Relaxed structures: PtSeTe

In PtSeTe, one Se atom in 9 was replaced by As or Br. All runs used one cell of 27 atoms, in which the atoms and the lattice relaxed.

As substituting for Se in PtSeTe (P3m1), 1 in 9, relaxed in PBEsol (VASP):
{"group": "R3m", "cell": {"a": 11.735, "c": 14.769}, "sites": [["As", "3a", 0, 0, 0.8623], ["Pt", "9b", 0.1104, 0.5552, 0.4481], ["Pt", "9b", 0.1107, 0.5553, 0.1152], ["Pt", "9b", 0.1109, 0.2218, 0.1137], ["Se", "3a", 0, 0, 0.1973], ["Se", "3a", 0, 0, 0.5322], ["Se", "18c", 0.001, 0.3336, 0.8647], ["Te", "9b", 0.2179, 0.1089, 0.018], ["Te", "9b", 0.2202, 0.1101, 0.69], ["Te", "9b", 0.2216, 0.1108, 0.3551]]}

Br substituting for Se in PtSeTe (P3m1), 1 in 9, relaxed in PBEsol (VASP):
{"group": "R3m", "cell": {"a": 11.746, "c": 15.051}, "sites": [["Br", "3a", 0, 0, 0.2085], ["Pt", "9b", 0.106, 0.553, 0.78], ["Pt", "9b", 0.1109, 0.2217, 0.4464], ["Pt", "9b", 0.111, 0.222, 0.7809], ["Se", "3a", 0, 0, 0.5305], ["Se", "3a", 0, 0, 0.8642], ["Se", "18c", 0.0006, 0.3338, 0.1957], ["Te", "9b", 0.221, 0.1105, 0.6887], ["Te", "9b", 0.2214, 0.1107, 0.0227], ["Te", "9b", 0.222, 0.444, 0.0223]]}
